Orthorhombic Ta2MnVPt4 from first principles

This crystal was modelled from TaMnPt2 (I4/mmm) by replacing 50% of the Mn by V in an ordered pattern.

r2SCAN: meta-GGA DFT (our DFT code), gave the structure
HSE06: hybrid DFT (our DFT code), relaxed for itself
PBEsol: plane-wave DFT (our DFT code), relaxed for itself

Computing times, on virtual CPUs of a shared AMD EPYC server
Method | k-points | One run
r2SCAN (our DFT code) | 9×9×7 | 2.6 min on 1 CPU
PBEsol (our DFT code) | 9×9×7 | 98 s on 1 CPU
OFR2 (VASP) | 9×9×7 | not given
r2SCAN (our DFT code, second run) | 9×9×7 | 65 s on 2 CPUs
HSE06 (our DFT code) | 7×7×6 | 72 s on 12 CPUs
HSEsol (our DFT code) | 7×7×6 | 66 s on 12 CPUs
PBEsol+DMFT (w2dynamics) | 8×8×6 | not given
One run is the wall time to compute the 8-atom cell from scratch, at fixed geometry with those k-points, plus any analysis of its bands, orbitals and charges, which differs between methods. DMFT's k-points and times are for primitive cells, which can have fewer atoms, and one run covers its bands and all the iterations of its loop.

r2SCAN tends to overstate a metal's moments. The formation energy's elemental references include antiferromagnetic fcc Mn. HSE06 tends to make a metal's bands too wide and its moments too large, so a GGA is often nearer to measurement. The density of states is a broadened average over interpolated bands, and can be 20% or more from the value at the Fermi level itself. Bulk Ta2MnVPt4 was computed with parallel spins. At its relaxed geometry under PBEsol, the lower of two antiparallel starts ends about 85 meV per magnetic atom higher, and no other order was tried. That test may not hold for r2SCAN, which finds much larger moments.

Property | r2SCAN | HSE06 | PBEsol
Formation energy (eV/atom) | −0.661 | −0.742 | −0.596
Spin moment per atom (μB) | 0.49 | 0.53 | 0.27
Volume per atom (Å³) | 15.19 | 15.33 | 14.76
Bulk modulus (GPa) | n/a | 226 | 260
Density of states within 0.4 eV of E_F (states/eV per atom) | 0.65 | 0.45 | 0.70

It has no band gap in r2SCAN. It has none in HSE06 or HSEsol either. Local-orbital PBEsol in the program CP2K has no result, as it didn't converge within the allowed steps. Dynamical mean-field theory (PBEsol+DMFT in w2dynamics; U = 6 eV and J = 0.76 eV on Mn d; U = 4.9 eV and J = 0.64 eV on V d) describes the paramagnet at 600 K. Such results depend on U and J. The paramagnet is a bad metal, in which d electrons of Mn scatter too strongly to form quasiparticles, so it has no mass enhancement. It has unscreened d moments of up to 3.0 μB.

At 0 K, r2SCAN finds no imaginary vibration at the zone centre. Its r2SCAN energy of mixing from TaMnPt2 and TaVPt2 in the I4/mmm structure is +17 meV/atom.

The crystal is orthorhombic (Cmmm). Its primitive cell in fractional coordinates:
a, b, c = 4.848, 4.848, 5.521 Å; α, β, γ = 90°, 90°, 69.47°
V 0.5 0.5 0
Mn 0 0 0.5
Ta 0 0 0
Ta 0.5 0.5 0.5
Pt 0.5 0 0.2489
Pt 0 0.5 0.7511
Pt 0 0.5 0.2489
Pt 0.5 0 0.7511